Relaxed structures: ScHO2

Hydrostatic pressure was applied to ScHO2. The atoms and the lattice relaxed at each pressure.

ScHO2 (Cmc21), relaxed in LDA (Quantum ESPRESSO):
{"group": "Cmc2_1", "cell": {"a": 3.198, "b": 12.424, "c": 3.97}, "sites": [["H", "4a", 0, 0.01, 0.9517], ["O", "4a", 0, 0.0643, 0.7487], ["O", "4a", 0, 0.2861, 0.7449], ["Sc", "4a", 0, 0.3261, 0.2441]]}

ScHO2 (Cmc21), relaxed in r2SCAN+rVV10 (VASP):
{"group": "Cmc2_1", "cell": {"a": 3.249, "b": 12.776, "c": 4.036}, "sites": [["H", "4a", 0, 0.0146, 0.5655], ["O", "4a", 0, 0.068, 0.746], ["O", "4a", 0, 0.2859, 0.7492], ["Sc", "4a", 0, 0.3248, 0.2499]]}

ScHO2 (Cmc21), at 2 GPa, relaxed in r2SCAN+D3(BJ) (VASP):
{"group": "Cmc2_1", "cell": {"a": 3.231, "b": 12.571, "c": 4.027}, "sites": [["H", "4a", 0, 0.0131, 0.9386], ["O", "4a", 0, 0.066, 0.7526], ["O", "4a", 0, 0.2872, 0.7495], ["Sc", "4a", 0, 0.3256, 0.2487]]}

ScHO2 (Cmc21), at 2 GPa, relaxed in rev-vdW-DF2 (VASP):
{"group": "Cmc2_1", "cell": {"a": 3.235, "b": 12.67, "c": 4.031}, "sites": [["H", "4a", 0, 0.0132, 0.5599], ["O", "4a", 0, 0.0667, 0.7474], ["O", "4a", 0, 0.2869, 0.7512], ["Sc", "4a", 0, 0.3252, 0.2522]]}

ScHO2 (Cmc21), at 2 GPa, relaxed in r2SCAN+rVV10 (VASP):
{"group": "Cmc2_1", "cell": {"a": 3.232, "b": 12.567, "c": 4.029}, "sites": [["H", "4a", 0, 0.013, 0.9388], ["O", "4a", 0, 0.066, 0.7528], ["O", "4a", 0, 0.2873, 0.7493], ["Sc", "4a", 0, 0.3256, 0.2486]]}

ScHO2 (Cmc21), at 2 GPa, relaxed in LDA (SIESTA):
{"group": "Cmc2_1", "cell": {"a": 3.184, "b": 12.142, "c": 3.962}, "sites": [["H", "4a", 0, 0.0072, 0.9603], ["O", "4a", 0, 0.0613, 0.7444], ["O", "4a", 0, 0.2881, 0.7426], ["Sc", "4a", 0, 0.3277, 0.2421]]}

ScHO2 (Cmc21), at 4 GPa, relaxed in r2SCAN+D3(BJ) (VASP):
{"group": "Cmc2_1", "cell": {"a": 3.216, "b": 12.39, "c": 4.021}, "sites": [["H", "4a", 0, 0.0117, 0.558], ["O", "4a", 0, 0.0644, 0.7485], ["O", "4a", 0, 0.2885, 0.7517], ["Sc", "4a", 0, 0.3262, 0.2524]]}

ScHO2 (Cmc21), at 4 GPa, relaxed in rev-vdW-DF2 (VASP):
{"group": "Cmc2_1", "cell": {"a": 3.218, "b": 12.48, "c": 4.025}, "sites": [["H", "4a", 0, 0.0117, 0.9438], ["O", "4a", 0, 0.065, 0.7515], ["O", "4a", 0, 0.2883, 0.7475], ["Sc", "4a", 0, 0.3259, 0.2466]]}

ScHO2 (Cmc21), at 4 GPa, relaxed in r2SCAN+rVV10 (VASP):
{"group": "Cmc2_1", "cell": {"a": 3.216, "b": 12.387, "c": 4.024}, "sites": [["H", "4a", 0, 0.0116, 0.5577], ["O", "4a", 0, 0.0644, 0.7483], ["O", "4a", 0, 0.2887, 0.7519], ["Sc", "4a", 0, 0.3262, 0.2527]]}

ScHO2 (Cmc21), at 4 GPa, relaxed in LDA (SIESTA):
{"group": "Cmc2_1", "cell": {"a": 3.169, "b": 11.999, "c": 3.959}, "sites": [["H", "4a", 0, 0.0059, 0.9643], ["O", "4a", 0, 0.0602, 0.7429], ["O", "4a", 0, 0.2893, 0.7413], ["Sc", "4a", 0, 0.328, 0.2409]]}

ScHO2 (Cmc21), at 6 GPa, relaxed in r2SCAN+D3(BJ) (VASP):
{"group": "Cmc2_1", "cell": {"a": 3.201, "b": 12.223, "c": 4.017}, "sites": [["H", "4a", 0, 0.0105, 0.5548], ["O", "4a", 0, 0.063, 0.7495], ["O", "4a", 0, 0.2898, 0.7528], ["Sc", "4a", 0, 0.3267, 0.2535]]}

ScHO2 (Cmc21), at 6 GPa, relaxed in rev-vdW-DF2 (VASP):
{"group": "Cmc2_1", "cell": {"a": 3.203, "b": 12.308, "c": 4.021}, "sites": [["H", "4a", 0, 0.0105, 0.9472], ["O", "4a", 0, 0.0636, 0.7504], ["O", "4a", 0, 0.2896, 0.7463], ["Sc", "4a", 0, 0.3263, 0.2454]]}

ScHO2 (Cmc21), at 6 GPa, relaxed in LDA (Quantum ESPRESSO):
{"group": "Cmc2_1", "cell": {"a": 3.154, "b": 11.979, "c": 3.956}, "sites": [["H", "4a", 0, 0.0065, 0.9623], ["O", "4a", 0, 0.0607, 0.745], ["O", "4a", 0, 0.2897, 0.7414], ["Sc", "4a", 0, 0.3274, 0.2408]]}

ScHO2 (Cmc21), at 6 GPa, relaxed in r2SCAN+rVV10 (VASP):
{"group": "Cmc2_1", "cell": {"a": 3.201, "b": 12.221, "c": 4.02}, "sites": [["H", "4a", 0, 0.0105, 0.9456], ["O", "4a", 0, 0.063, 0.7507], ["O", "4a", 0, 0.29, 0.747], ["Sc", "4a", 0, 0.3267, 0.2461]]}
